Relaxed structures: CoS2

Hydrostatic pressure was applied to CoS2. The atoms and the lattice relaxed at each pressure.

CoS2 (Pa-3), at 1.5 GPa, spin-polarized, relaxed in PBEsol (VASP):
{"group": "Pa-3", "cell": {"a": 5.377}, "sites": [["Co", "4b", 0, 0, 0.5], ["S", "8c", 0.1175, 0.1175, 0.1175]]}

CoS2 (Pa-3), at 3 GPa, spin-polarized, relaxed in PBEsol (VASP):
{"group": "Pa-3", "cell": {"a": 5.352}, "sites": [["Co", "4b", 0, 0, 0.5], ["S", "8c", 0.1196, 0.1196, 0.1196]]}

CoS2 (Pa-3), at 4.5 GPa, relaxed in PBEsol (VASP):
{"group": "Pa-3", "cell": {"a": 5.333}, "sites": [["Co", "4b", 0, 0, 0.5], ["S", "8c", 0.1206, 0.1206, 0.1206]]}
